Relaxed structures: TiCo2Al

Films of TiCo2Al with (110) faces were cut to different thicknesses. Each has the bulk's composition, and bare surfaces. The in-plane lattice was held at the bulk's, and all atoms relaxed.

The (110) surface of TiCo2Al (P4/mmm), 4.1 Å film, relaxed in PBEsol (GPAW):
8
Lattice="5.6087 0 0 0 4.1451 0 0 0 15.0724" pbc="T T F"
Al 0 2.073 6.339
Ti 2.804 2.073 6.444
Co 1.398 0 6.716
Co 4.211 0 6.716
Co 1.398 2.073 8.357
Co 4.211 2.073 8.357
Ti 2.804 0 8.628
Al 0 0 8.733

The (110) surface of TiCo2Al (P4/mmm), 6.2 Å film, relaxed in PBEsol (GPAW):
12
Lattice="5.6087 0 0 0 4.1451 0 0 0 17.1449" pbc="T T F"
Al 0 2.073 6.412
Ti 2.804 2.073 6.425
Co 1.368 0 6.658
Co 4.241 0 6.658
Al 0 0 8.572
Ti 2.804 0 8.572
Co 1.433 2.073 8.572
Co 4.175 2.073 8.572
Co 1.368 0 10.486
Co 4.241 0 10.486
Al 0 2.073 10.733
Ti 2.804 2.073 10.719

The (110) surface of TiCo2Al (P4/mmm), 8.3 Å film, relaxed in PBEsol (GPAW):
16
Lattice="5.6087 0 0 0 4.1451 0 0 0 19.2173" pbc="T T F"
Al 0 2.073 6.388
Ti 2.804 2.073 6.413
Co 1.355 0 6.69
Co 4.253 0 6.69
Ti 2.804 0 8.544
Co 1.42 2.073 8.527
Co 4.189 2.073 8.527
Al 0 0 8.651
Al 0 2.073 10.566
Co 1.42 0 10.69
Co 4.189 0 10.69
Ti 2.804 2.073 10.673
Co 1.355 2.073 12.528
Co 4.253 2.073 12.528
Al 0 0 12.83
Ti 2.804 0 12.804
